Relaxed structures: Cd2ZnS3

The amount of P in Cd2ZnS3 was varied, by putting it in place of one S atom (site 6 of 6) in cells of 36 and 12 atoms. In each cell the atoms and the lattice relaxed.

Cd2ZnS3 (P3m1), relaxed in PBE (GPAW):
{"group": "P3m1", "cell": {"a": 4.063, "c": 20.097}, "sites": [["Cd", "1a", 0, 0, 0.4976], ["Cd", "1a", 0, 0, 0.8458], ["Cd", "1c", "2/3", "1/3", 0.3235], ["Cd", "1c", "2/3", "1/3", 0.6716], ["S", "1a", 0, 0, 0.2767], ["S", "1a", 0, 0, 0.6244], ["S", "1a", 0, 0, 0.9731], ["S", "1c", "2/3", "1/3", 0.1253], ["S", "1c", "2/3", "1/3", 0.4503], ["S", "1c", "2/3", "1/3", 0.7984], ["Zn", "1a", 0, 0, 0.1594], ["Zn", "1c", "2/3", "1/3", 0.0078]]}

P substituting for S (site 6 of 6) in Cd2ZnS3 (P3m1), 5.56% P, spin-polarized, relaxed in PBE (GPAW):
{"group": "P31m", "cell": {"a": 7.016, "c": 20.205}, "sites": [["Cd", "1a", 0, 0, 0.324], ["Cd", "1a", 0, 0, 0.6724], ["Cd", "2b", "1/3", "2/3", 0.3232], ["Cd", "2b", "1/3", "2/3", 0.6716], ["Cd", "3c", 0, 0.326, 0.8471], ["Cd", "3c", 0, 0.3343, 0.4971], ["P", "1a", 0, 0, 0.7959], ["S", "1a", 0, 0, 0.1253], ["S", "1a", 0, 0, 0.45], ["S", "2b", "1/3", "2/3", 0.1257], ["S", "2b", "1/3", "2/3", 0.4492], ["S", "2b", "1/3", "2/3", 0.7988], ["S", "3c", 0, 0.3328, 0.2763], ["S", "3c", 0, 0.3342, 0.623], ["S", "3c", 0, 0.3347, 0.9739], ["Zn", "1a", 0, 0, 0.0083], ["Zn", "2b", "1/3", "2/3", 0.0089], ["Zn", "3c", 0, 0.333, 0.1598]]}

P substituting for S (site 6 of 6) in Cd2ZnS3 (P3m1), 16.7% P, spin-polarized, relaxed in PBE (GPAW):
12
Lattice="4.0167 0 0 -2.0084 3.4786 0 0 0 20.4644" pbc="T T T"
Zn 2.008 1.16 0.222
S 2.008 1.16 2.579
Zn 0 0 3.29
S 0 0 5.639
Cd 2.008 1.16 6.626
S 2.008 1.16 9.162
Cd 0 0 10.162
S 0 0 12.692
Cd 2.008 1.16 13.739
P 2.008 1.16 16.279
Cd 0 0 17.402
S 0 0 19.96
